Relaxed structures: ScHfRhCo

In ScHfRhCo, one Rh atom in 8 was replaced by Ir or Au. All runs used one cell of 32 atoms, in which the atoms and the lattice relaxed.

ScHfRhCo (F-43m), spin-polarized, relaxed in HSE06:
{"group": "F-43m", "cell": {"a": 6.447}, "sites": [["Co", "4d", 0.25, 0.25, 0.75], ["Hf", "4b", 0, 0, 0.5], ["Rh", "4c", 0.25, 0.25, 0.25], ["Sc", "4a", 0, 0, 0]]}

ScHfRhCo (F-43m), spin-polarized, relaxed in HISS:
{"group": "F-43m", "cell": {"a": 6.449}, "sites": [["Co", "4d", 0.25, 0.25, 0.75], ["Hf", "4b", 0, 0, 0.5], ["Rh", "4c", 0.25, 0.25, 0.25], ["Sc", "4a", 0, 0, 0]]}

Ir substituting for Rh in ScHfRhCo (F-43m), 1 in 8, spin-polarized, relaxed in r2SCAN:
{"group": "F-43m", "cell": {"a": 12.822}, "sites": [["Co", "4c", 0.25, 0.25, 0.25], ["Co", "4d", 0.25, 0.25, 0.75], ["Co", "24f", 0, 0, 0.2498], ["Hf", "16e", 0.1248, 0.1248, 0.8752], ["Hf", "16e", 0.1249, 0.1249, 0.3751], ["Ir", "4a", 0, 0, 0], ["Rh", "4b", 0, 0, 0.5], ["Rh", "24g", 0.0001, 0.25, 0.25], ["Sc", "16e", 0.1251, 0.1251, 0.6251], ["Sc", "16e", 0.1251, 0.1251, 0.1251]]}

Ir substituting for Rh in ScHfRhCo (F-43m), 1 in 8, spin-polarized, relaxed in PBEsol:
{"group": "F-43m", "cell": {"a": 12.65}, "sites": [["Co", "4c", 0.25, 0.25, 0.25], ["Co", "4d", 0.25, 0.25, 0.75], ["Co", "24f", 0, 0, 0.2498], ["Hf", "16e", 0.125, 0.125, 0.375], ["Hf", "16e", 0.125, 0.125, 0.875], ["Ir", "4a", 0, 0, 0], ["Rh", "4b", 0, 0, 0.5], ["Rh", "24g", 0, 0.25, 0.25], ["Sc", "16e", 0.1251, 0.1251, 0.6251], ["Sc", "16e", 0.1252, 0.1252, 0.1252]]}

Ir substituting for Rh in ScHfRhCo (F-43m), 1 in 8, spin-polarized, relaxed in HSE06:
{"group": "F-43m", "cell": {"a": 12.894}, "sites": [["Co", "4c", 0.25, 0.25, 0.25], ["Co", "4d", 0.25, 0.25, 0.75], ["Co", "24f", 0, 0, 0.2497], ["Hf", "16e", 0.1247, 0.1247, 0.8753], ["Hf", "16e", 0.125, 0.125, 0.375], ["Ir", "4a", 0, 0, 0], ["Rh", "4b", 0, 0, 0.5], ["Rh", "24g", 0.0001, 0.25, 0.25], ["Sc", "16e", 0.125, 0.125, 0.125], ["Sc", "16e", 0.1251, 0.1251, 0.6251]]}

Ir substituting for Rh in ScHfRhCo (F-43m), 1 in 8, spin-polarized, relaxed in HISS:
{"group": "F-43m", "cell": {"a": 12.896}, "sites": [["Co", "4c", 0.25, 0.25, 0.25], ["Co", "4d", 0.25, 0.25, 0.75], ["Co", "24f", 0, 0, 0.2496], ["Hf", "16e", 0.1246, 0.1246, 0.8754], ["Hf", "16e", 0.125, 0.125, 0.375], ["Ir", "4a", 0, 0, 0], ["Rh", "4b", 0, 0, 0.5], ["Rh", "24g", 0.0001, 0.25, 0.25], ["Sc", "16e", 0.125, 0.125, 0.125], ["Sc", "16e", 0.1251, 0.1251, 0.6251]]}

Au substituting for Rh in ScHfRhCo (F-43m), 1 in 8, spin-polarized, relaxed in r2SCAN:
{"group": "F-43m", "cell": {"a": 12.871}, "sites": [["Au", "4a", 0, 0, 0], ["Co", "4c", 0.25, 0.25, 0.25], ["Co", "4d", 0.25, 0.25, 0.75], ["Co", "24f", 0, 0, 0.2504], ["Hf", "16e", 0.1244, 0.1244, 0.3756], ["Hf", "16e", 0.128, 0.128, 0.872], ["Rh", "4b", 0, 0, 0.5], ["Rh", "24g", 0.0002, 0.25, 0.75], ["Sc", "16e", 0.1241, 0.1241, 0.6241], ["Sc", "16e", 0.1272, 0.1272, 0.1272]]}

Au substituting for Rh in ScHfRhCo (F-43m), 1 in 8, spin-polarized, relaxed in PBEsol:
{"group": "F-43m", "cell": {"a": 12.692}, "sites": [["Au", "4a", 0, 0, 0], ["Co", "4c", 0.25, 0.25, 0.25], ["Co", "4d", 0.25, 0.25, 0.75], ["Co", "24f", 0, 0, 0.2517], ["Hf", "16e", 0.1246, 0.1246, 0.3754], ["Hf", "16e", 0.1274, 0.1274, 0.8726], ["Rh", "4b", 0, 0, 0.5], ["Rh", "24g", 0.0002, 0.25, 0.75], ["Sc", "16e", 0.1243, 0.1243, 0.6243], ["Sc", "16e", 0.1268, 0.1268, 0.1268]]}

Au substituting for Rh in ScHfRhCo (F-43m), 1 in 8, spin-polarized, relaxed in HSE06:
{"group": "F-43m", "cell": {"a": 12.947}, "sites": [["Au", "4a", 0, 0, 0], ["Co", "4c", 0.25, 0.25, 0.25], ["Co", "4d", 0.25, 0.25, 0.75], ["Co", "24f", 0, 0, 0.25], ["Hf", "16e", 0.1243, 0.1243, 0.3757], ["Hf", "16e", 0.1284, 0.1284, 0.8716], ["Rh", "4b", 0, 0, 0.5], ["Rh", "24g", 0.0003, 0.25, 0.75], ["Sc", "16e", 0.124, 0.124, 0.624], ["Sc", "16e", 0.1275, 0.1275, 0.1275]]}

Au substituting for Rh in ScHfRhCo (F-43m), 1 in 8, spin-polarized, relaxed in HISS:
{"group": "F-43m", "cell": {"a": 12.952}, "sites": [["Au", "4a", 0, 0, 0], ["Co", "4c", 0.25, 0.25, 0.25], ["Co", "4d", 0.25, 0.25, 0.75], ["Co", "24f", 0, 0, 0.25], ["Hf", "16e", 0.1243, 0.1243, 0.3757], ["Hf", "16e", 0.1285, 0.1285, 0.8715], ["Rh", "4b", 0, 0, 0.5], ["Rh", "24g", 0.0003, 0.25, 0.75], ["Sc", "16e", 0.124, 0.124, 0.624], ["Sc", "16e", 0.1275, 0.1275, 0.1275]]}
